Pt3TeSe3S2 (Cm)

Pt3TeSe3S2 was derived from Pt3TeS5 (Cm; itself made from PtS2 by substitution) by replacing 60% of the S by Se in an ordered pattern.

How was it computed?
We optimised the atoms and lattice with plane-wave r2SCAN+D3(BJ) in VASP, keeping the symmetry. We then ran the hybrid HSE06+D3(BJ) (VASP) on the result. For comparison we relaxed it with rev-vdW-DF2 (VASP).

Computing times, on virtual CPUs of a shared Intel Xeon server
Method | k-points | One run
r2SCAN+D3(BJ) (VASP) | 9×9×4 | not given
r2SCAN+D3(BJ) (GPAW) | 9×9×4 | 11 min on 8 CPUs
rev-vdW-DF2 (VASP) | 9×9×4 | not given
TM (VASP) | 9×9×4 | not given
LAK (VASP) | 9×9×4 | not given
HSE06+D3(BJ) (VASP) | 8×8×4 | not given
One run is the wall time to compute the 9-atom cell from scratch, at fixed geometry with those k-points, plus any analysis of its bands, orbitals and charges, which differs between methods. HSE06+D3(BJ) (VASP) takes its exact exchange from every second k-point along each axis.

The formation energy's elemental references include the S8 molecule. HSE06+D3(BJ) tends to make a metal's bands too wide and its moments too large, so a GGA is often nearer to measurement. The density of states is a broadened average over interpolated bands, and can be 20% or more from the value at the Fermi level itself.

Where are the atoms?
data_Pt3TeSe3S2
_symmetry_space_group_name_H-M 'Cm'
_symmetry_Int_Tables_number 8
_cell_length_a 12.357
_cell_length_b 3.719
_cell_length_c 8.392
_cell_angle_alpha 90
_cell_angle_beta 98.98
_cell_angle_gamma 90
loop_
_atom_site_label
_atom_site_fract_x
_atom_site_fract_y
_atom_site_fract_z
Se1 0.3068 0 0.3571
Se2 0.9782 0 0.6955
S1 0.7125 0 0.6324
Se3 0.6281 0 0.0423
S2 0.3636 0 0.9494
Te1 0.0137 0 0.3196
Pt1 0.9905 0 0.9989
Pt2 0.6663 0 0.3437
Pt3 0.3403 0 0.6611

What is known of its stability?
Its r2SCAN+D3(BJ) energy of mixing from Pt3TeS5 and Pt3TeSe5 in the Cm structure is +7 meV/atom.

What does the calculation predict?
Formation energy (eV/atom): r2SCAN+D3(BJ) gives −0.439, rev-vdW-DF2 gives −0.384
Volume per atom (Å³): r2SCAN+D3(BJ) gives 21.16, rev-vdW-DF2 gives 21.09
Density of states within 0.4 eV of E_F (states/eV per atom): r2SCAN+D3(BJ) gives 0.20, HSE06+D3(BJ) gives 0.13, rev-vdW-DF2 gives 0.27

It has no band gap in r2SCAN+D3(BJ). It has none in HSE06+D3(BJ) either. The tight-binding model GFN1-xTB has no result, as it relaxes the crystal to another structure.